Relaxed structures: PdS

In PdS, one Pd atom in 16 (site 3 of 3) was replaced by Sc or Hf. All runs used one cell of 32 atoms, in which the atoms and the lattice relaxed.

PdS (P42/m), relaxed in SCAN+rVV10 (VASP):
{"group": "P4_2/m", "cell": {"a": 6.433, "c": 6.596}, "sites": [["Pd", "2c", 0, 0.5, 0], ["Pd", "2e", 0, 0, 0.25], ["Pd", "4j", 0.2576, 0.4688, 0.5], ["S", "8k", 0.1935, 0.6924, 0.2285]]}

PdS (P42/m), relaxed in rev-vdW-DF2 (CP2K):
{"group": "P4_2/m", "cell": {"a": 6.49, "c": 6.674}, "sites": [["Pd", "2c", 0, 0.5, 0], ["Pd", "2e", 0, 0, 0.25], ["Pd", "4j", 0.2595, 0.4697, 0.5], ["S", "8k", 0.194, 0.6926, 0.2292]]}

Sc substituting for Pd (site 3 of 3) in PdS (P42/m), 1 in 16, relaxed in r2SCAN (our DFT code):
32
Lattice="6.4876 6.4701 0 6.5274 -6.5099 0 -0.0199 6.49 -6.6798" pbc="T T T"
S 5.248 4.434 -5.155
S 7.726 8.454 -5.156
S 7.725 1.968 -5.092
S 11.743 4.427 -5.136
Pd 6.502 -0.045 -5.02
Pd 6.497 6.443 -4.989
S 4.484 1.204 -4.893
S 1.997 5.229 -4.896
S 8.477 5.207 -4.859
S 4.511 7.667 -4.834
Pd 4.818 2.978 -3.359
Pd 1.637 3.457 -3.373
Pd 9.734 6.429 -3.35
Pd 11.326 2.958 -3.321
Pd 8.145 3.437 -3.307
Pd 3.227 6.449 -3.33
S 8.497 -1.283 -1.821
S 4.531 1.177 -1.846
S 10.992 1.184 -1.787
S 8.504 5.209 -1.784
Pd 6.517 -0.047 -1.691
Pd 6.482 6.445 -1.66
S 1.217 1.988 -1.587
S 5.268 -2.056 -1.524
S 7.745 1.964 -1.524
S 5.235 4.447 -1.544
Pd 6.536 -3.3 0
Pd 3.491 -1.704 0
Pd 9.99 -1.601 0
Pd 9.523 1.62 0
Sc 3.174 2.294 0
Pd 6.463 3.19 0

Sc substituting for Pd (site 3 of 3) in PdS (P42/m), 1 in 16, relaxed in PBEsol (our DFT code):
32
Lattice="6.4046 6.4099 0 6.4471 -6.4525 0 -0.0212 6.4312 -6.613" pbc="T T T"
S 5.181 4.39 -5.11
S 11.581 4.401 -5.089
S 7.626 8.368 -5.11
Pd 6.425 -0.047 -4.968
S 7.65 1.931 -5.047
Pd 6.408 6.382 -4.936
S 4.435 1.202 -4.834
S 1.965 5.163 -4.843
S 8.357 5.152 -4.803
S 4.454 7.6 -4.782
Pd 11.172 2.948 -3.295
Pd 4.746 2.969 -3.318
Pd 1.619 3.401 -3.335
Pd 8.045 3.38 -3.278
Pd 3.183 6.385 -3.3
Pd 9.609 6.364 -3.313
S 8.378 -1.279 -1.81
S 4.475 1.169 -1.831
S 10.861 1.181 -1.779
S 8.391 5.141 -1.77
Pd 6.429 -0.049 -1.677
S 1.224 1.952 -1.566
Pd 6.404 6.385 -1.645
S 5.202 -2.042 -1.503
S 7.648 1.937 -1.503
S 5.155 4.423 -1.524
Pd 6.474 -3.281 0
Pd 3.433 -1.711 0
Pd 9.845 -1.542 0
Pd 9.419 1.606 0
Sc 3.173 2.317 0
Pd 6.362 3.158 0

Sc substituting for Pd (site 3 of 3) in PdS (P42/m), 1 in 16, relaxed in r2SCAN+rVV10 (our DFT code):
32
Lattice="6.4566 6.4486 0 6.4957 -6.4878 0 -0.0196 6.4682 -6.6524" pbc="T T T"
S 7.695 1.956 -5.071
S 5.222 4.418 -5.13
S 11.683 4.418 -5.112
S 7.689 8.424 -5.132
Pd 6.472 -0.045 -4.999
Pd 6.464 6.421 -4.969
S 4.465 1.203 -4.873
S 1.985 5.206 -4.879
S 8.434 5.188 -4.842
S 4.487 7.64 -4.822
Pd 1.633 3.44 -3.358
Pd 4.789 2.97 -3.341
Pd 11.265 2.95 -3.312
Pd 8.109 3.42 -3.295
Pd 3.21 6.426 -3.318
Pd 9.686 6.406 -3.335
S 8.454 -1.28 -1.81
S 4.507 1.171 -1.83
S 10.941 1.184 -1.779
S 8.461 5.186 -1.773
Pd 6.484 -0.047 -1.683
Pd 6.452 6.423 -1.654
S 1.219 1.975 -1.581
S 5.242 -2.05 -1.522
S 7.708 1.955 -1.521
S 5.207 4.438 -1.54
Pd 6.508 -3.293 0
Pd 3.472 -1.704 0
Pd 9.942 -1.577 0
Pd 9.479 1.617 0
Sc 3.168 2.305 0
Pd 6.43 3.181 0

Sc substituting for Pd (site 3 of 3) in PdS (P42/m), 1 in 16, relaxed in SCAN+rVV10 (VASP):
32
Lattice="6.4431 6.4323 0 6.4855 -6.4747 0 -0.0212 6.4535 -6.6444" pbc="T T T"
S 7.674 1.952 -5.068
S 5.21 4.412 -5.129
S 11.66 4.401 -5.11
S 7.673 8.404 -5.128
Pd 6.458 -0.049 -4.997
Pd 6.454 6.404 -4.955
S 4.455 1.201 -4.871
S 1.982 5.199 -4.866
S 8.417 5.172 -4.835
S 4.483 7.62 -4.793
Pd 1.626 3.432 -3.354
Pd 11.247 2.944 -3.301
Pd 4.782 2.965 -3.343
Pd 8.09 3.411 -3.291
Pd 3.2 6.413 -3.305
Pd 9.664 6.392 -3.339
S 4.505 1.166 -1.852
S 8.439 -1.281 -1.809
S 10.92 1.18 -1.774
S 8.446 5.177 -1.778
Pd 6.476 -0.049 -1.689
S 1.209 1.973 -1.577
Pd 6.437 6.404 -1.647
S 5.232 -2.042 -1.515
S 7.694 1.951 -1.517
S 5.196 4.422 -1.534
Pd 6.496 -3.281 0
Pd 3.465 -1.689 0
Pd 9.922 -1.586 0
Pd 9.459 1.613 0
Sc 3.176 2.27 0
Pd 6.413 3.169 0

Sc substituting for Pd (site 3 of 3) in PdS (P42/m), 1 in 16, relaxed in HSE06 (our DFT code):
32
Lattice="6.4708 6.4438 0 6.5101 -6.483 0 -0.0196 6.4634 -6.6717" pbc="T T T"
S 5.235 4.423 -5.154
S 7.704 8.42 -5.153
S 7.686 1.972 -5.082
S 11.719 4.4 -5.136
Pd 6.483 -0.045 -5.006
Pd 6.482 6.418 -4.982
S 4.47 1.193 -4.888
S 1.994 5.219 -4.884
S 8.462 5.183 -4.853
S 4.506 7.638 -4.813
Pd 4.817 2.956 -3.361
Pd 1.625 3.456 -3.372
Pd 11.308 2.937 -3.311
Pd 8.115 3.437 -3.3
Pd 3.22 6.425 -3.323
Pd 9.711 6.406 -3.349
S 4.526 1.175 -1.859
S 8.482 -1.28 -1.819
S 10.96 1.174 -1.784
S 8.484 5.2 -1.788
Pd 6.501 -0.045 -1.689
Pd 6.463 6.418 -1.665
S 1.196 1.992 -1.589
S 5.255 -2.04 -1.518
S 7.723 1.957 -1.519
S 5.228 4.419 -1.536
Pd 6.508 -3.277 0
Pd 3.495 -1.663 0
Pd 9.981 -1.614 0
Pd 9.478 1.594 0
Sc 3.146 2.238 0
Pd 6.457 3.174 0

Sc substituting for Pd (site 3 of 3) in PdS (P42/m), 1 in 16, relaxed in rev-vdW-DF2 (CP2K):
32
Lattice="6.4923 6.5057 0 6.5228 -6.5365 0 -0.0153 6.5211 -6.7002" pbc="T T T"
S 5.256 4.451 -5.166
S 7.727 8.495 -5.168
S 7.757 1.967 -5.112
S 11.737 4.475 -5.147
Pd 6.509 -0.039 -5.034
Pd 6.493 6.479 -5
S 4.49 1.225 -4.902
S 1.999 5.237 -4.913
S 8.475 5.236 -4.873
S 4.502 7.711 -4.869
Pd 4.801 3.008 -3.357
Pd 1.653 3.458 -3.378
Pd 9.737 6.466 -3.355
Pd 11.308 2.993 -3.343
Pd 8.161 3.442 -3.322
Pd 3.229 6.482 -3.345
S 8.49 -1.285 -1.827
S 4.517 1.19 -1.832
S 10.997 1.21 -1.798
S 8.507 5.222 -1.787
Pd 6.508 -0.042 -1.7
Pd 6.494 6.483 -1.666
S 1.249 1.982 -1.588
S 5.23 4.49 -1.553
S 5.271 -2.07 -1.534
S 7.742 1.974 -1.532
Pd 6.557 -3.322 0
Pd 3.484 -1.745 0
Pd 9.979 -1.575 0
Pd 9.532 1.649 0
Sc 3.191 2.343 0
Pd 6.447 3.21 0

Hf substituting for Pd (site 3 of 3) in PdS (P42/m), 1 in 16, relaxed in r2SCAN (our DFT code):
32
Lattice="6.465 6.5069 0 6.5084 -6.5502 0 -0.0217 6.5285 -6.6671" pbc="T T T"
S 7.738 1.975 -5.091
S 5.239 4.437 -5.14
S 11.702 4.457 -5.114
S 7.692 8.503 -5.144
Pd 6.492 -0.052 -5.04
Pd 6.463 6.478 -5.013
S 4.467 1.204 -4.886
S 1.991 5.246 -4.9
S 4.458 7.712 -4.871
S 8.439 5.251 -4.839
Pd 1.665 3.482 -3.368
Pd 4.773 2.984 -3.343
Pd 11.26 2.962 -3.324
Pd 8.152 3.46 -3.299
Pd 3.207 6.487 -3.338
Pd 9.694 6.465 -3.329
S 8.461 -1.278 -1.828
S 4.48 1.184 -1.796
S 10.954 1.182 -1.781
S 8.478 5.224 -1.767
Pd 6.485 -0.05 -1.654
S 1.252 1.997 -1.576
S 5.216 4.479 -1.554
Pd 6.47 6.476 -1.627
S 5.261 -2.091 -1.527
S 7.714 1.975 -1.523
Pd 6.549 -3.325 0
Pd 3.488 -1.754 0
Pd 9.954 -1.579 0
Pd 9.48 1.622 0
Hf 3.182 2.392 0
Pd 6.416 3.201 0

Hf substituting for Pd (site 3 of 3) in PdS (P42/m), 1 in 16, relaxed in PBEsol (our DFT code):
32
Lattice="6.3683 6.4373 0 6.4307 -6.4998 0 -0.0312 6.4685 -6.6072" pbc="T T T"
S 5.16 4.382 -5.104
S 11.519 4.418 -5.077
S 7.577 8.407 -5.106
Pd 6.41 -0.058 -4.994
S 7.657 1.927 -5.049
Pd 6.359 6.407 -4.959
S 1.948 5.178 -4.852
S 4.417 1.198 -4.83
S 8.302 5.184 -4.785
S 4.395 7.634 -4.815
Pd 11.092 2.941 -3.304
Pd 4.693 2.972 -3.303
Pd 1.637 3.422 -3.334
Pd 8.036 3.391 -3.273
Pd 3.154 6.417 -3.31
Pd 9.554 6.386 -3.297
S 8.333 -1.284 -1.822
S 4.426 1.165 -1.792
S 10.816 1.167 -1.777
S 8.348 5.147 -1.756
Pd 6.391 -0.061 -1.648
S 1.257 1.959 -1.558
Pd 6.379 6.411 -1.613
S 5.191 -2.086 -1.503
S 7.608 1.939 -1.501
S 5.119 4.45 -1.53
Pd 6.494 -3.314 0
Pd 3.426 -1.766 0
Pd 9.794 -1.522 0
Pd 9.371 1.592 0
Hf 3.187 2.4 0
Pd 6.298 3.157 0

Hf substituting for Pd (site 3 of 3) in PdS (P42/m), 1 in 16, relaxed in r2SCAN+rVV10 (our DFT code):
32
Lattice="6.4296 6.4819 0 6.4783 -6.5306 0 -0.0244 6.5062 -6.6402" pbc="T T T"
S 7.707 1.959 -5.07
S 5.21 4.417 -5.115
S 11.636 4.443 -5.09
S 7.649 8.47 -5.12
Pd 6.462 -0.054 -5.018
Pd 6.425 6.453 -4.99
S 4.447 1.202 -4.867
S 1.976 5.221 -4.883
S 4.432 7.68 -4.857
S 8.39 5.228 -4.822
Pd 1.658 3.464 -3.352
Pd 11.196 2.948 -3.316
Pd 4.742 2.973 -3.325
Pd 8.112 3.44 -3.288
Pd 9.641 6.437 -3.314
Pd 3.187 6.462 -3.326
S 8.414 -1.278 -1.818
S 4.456 1.174 -1.783
S 10.901 1.177 -1.773
S 8.43 5.196 -1.757
Pd 6.45 -0.054 -1.651
S 1.253 1.984 -1.57
S 5.182 4.467 -1.55
Pd 6.437 6.453 -1.622
S 5.234 -2.089 -1.525
S 7.674 1.963 -1.52
Pd 6.521 -3.321 0
Pd 3.469 -1.758 0
Pd 9.902 -1.555 0
Pd 9.435 1.616 0
Hf 3.178 2.399 0
Pd 6.377 3.189 0

Hf substituting for Pd (site 3 of 3) in PdS (P42/m), 1 in 16, relaxed in SCAN+rVV10 (VASP):
32
Lattice="6.4246 6.4688 0 6.4606 -6.5049 0 -0.018 6.4869 -6.6289" pbc="T T T"
S 7.689 1.964 -5.064
S 5.205 4.413 -5.113
S 11.625 4.439 -5.085
S 7.645 8.449 -5.115
Pd 6.451 -0.048 -5.016
Pd 6.419 6.438 -4.984
S 4.44 1.203 -4.859
S 1.983 5.213 -4.87
S 8.381 5.217 -4.81
S 4.43 7.668 -4.837
Pd 4.747 2.973 -3.325
Pd 11.19 2.955 -3.304
Pd 8.1 3.437 -3.281
Pd 1.657 3.455 -3.348
Pd 3.186 6.449 -3.316
Pd 9.629 6.431 -3.313
S 8.399 -1.27 -1.819
S 4.448 1.181 -1.792
S 10.883 1.185 -1.77
S 8.426 5.195 -1.759
Pd 6.437 -0.049 -1.645
S 1.246 1.982 -1.565
Pd 6.433 6.439 -1.613
S 5.223 -2.073 -1.515
S 7.663 1.962 -1.514
S 5.182 4.457 -1.544
Pd 6.503 -3.301 0
Pd 3.462 -1.741 0
Pd 9.88 -1.564 0
Pd 9.42 1.616 0
Hf 3.163 2.384 0
Pd 6.365 3.181 0

Hf substituting for Pd (site 3 of 3) in PdS (P42/m), 1 in 16, relaxed in rev-vdW-DF2 (CP2K):
32
Lattice="6.4751 6.5425 0 6.5036 -6.5713 0 -0.0142 6.5569 -6.6837" pbc="T T T"
S 7.701 8.545 -5.155
Pd 6.499 -0.04 -5.06
S 7.768 1.975 -5.103
S 5.25 4.457 -5.15
S 11.703 4.51 -5.123
Pd 6.469 6.513 -5.031
S 4.475 1.228 -4.892
S 1.996 5.256 -4.914
S 8.447 5.28 -4.852
S 4.461 7.752 -4.9
Pd 1.688 3.481 -3.371
Pd 3.216 6.519 -3.351
Pd 4.754 3.019 -3.339
Pd 11.244 3.005 -3.344
Pd 8.178 3.466 -3.313
Pd 9.705 6.505 -3.333
S 8.461 -1.277 -1.831
S 4.475 1.195 -1.784
S 10.964 1.213 -1.792
S 8.485 5.242 -1.769
Pd 6.483 -0.044 -1.653
S 1.278 1.99 -1.581
S 5.214 4.525 -1.561
Pd 6.484 6.517 -1.624
S 5.264 -2.1 -1.534
S 7.715 1.988 -1.529
Pd 6.569 -3.34 0
Pd 3.481 -1.788 0
Pd 9.946 -1.552 0
Pd 9.497 1.654 0
Hf 3.192 2.418 0
Pd 6.401 3.221 0
